Relaxed structures: BaPd2Sb2

In BaPd2Sb2, every Pd atom was replaced by Ru or Pt. Each began in the structure of BaPd2Sb2, and the atoms and the lattice relaxed within its symmetry.

BaPd2Sb2 (I4/mmm), unstable to distortion according to a learned potential, relaxed in SG4 (VASP):
{"group": "I4/mmm", "cell": {"a": 4.674, "c": 10.976}, "sites": [["Ba", "2a", 0, 0, 0], ["Pd", "4d", 0, 0.5, 0.25], ["Sb", "4e", 0, 0, 0.3656]]}

BaRu2Sb2 (I4/mmm), relaxed in r2SCAN (VASP):
{"group": "I4/mmm", "cell": {"a": 4.465, "c": 12.358}, "sites": [["Ba", "2a", 0, 0, 0], ["Ru", "4d", 0, 0.5, 0.25], ["Sb", "4e", 0, 0, 0.3547]]}

BaRu2Sb2 (I4/mmm), relaxed in SG4 (VASP):
{"group": "I4/mmm", "cell": {"a": 4.453, "c": 11.7}, "sites": [["Ba", "2a", 0, 0, 0], ["Ru", "4d", 0, 0.5, 0.25], ["Sb", "4e", 0, 0, 0.3601]]}

BaRu2Sb2 (I4/mmm), relaxed in LDA (SIESTA):
{"group": "I4/mmm", "cell": {"a": 4.463, "c": 11.596}, "sites": [["Ba", "2a", 0, 0, 0], ["Ru", "4d", 0, 0.5, 0.25], ["Sb", "4e", 0, 0, 0.3617]]}

BaPt2Sb2 (I4/mmm), unstable to distortion according to a learned potential, relaxed in PBEsol (VASP):
{"group": "I4/mmm", "cell": {"a": 4.738, "c": 10.967}, "sites": [["Ba", "2a", 0, 0, 0], ["Pt", "4d", 0, 0.5, 0.25], ["Sb", "4e", 0, 0, 0.3607]]}

BaPt2Sb2 (I4/mmm), unstable to distortion according to a learned potential, relaxed in SG4 (VASP):
{"group": "I4/mmm", "cell": {"a": 4.716, "c": 10.96}, "sites": [["Ba", "2a", 0, 0, 0], ["Pt", "4d", 0, 0.5, 0.25], ["Sb", "4e", 0, 0, 0.362]]}

BaPt2Sb2 (I4/mmm), unstable to distortion according to a learned potential, relaxed in LDA (SIESTA):
{"group": "I4/mmm", "cell": {"a": 4.73, "c": 10.871}, "sites": [["Ba", "2a", 0, 0, 0], ["Pt", "4d", 0, 0.5, 0.25], ["Sb", "4e", 0, 0, 0.3623]]}
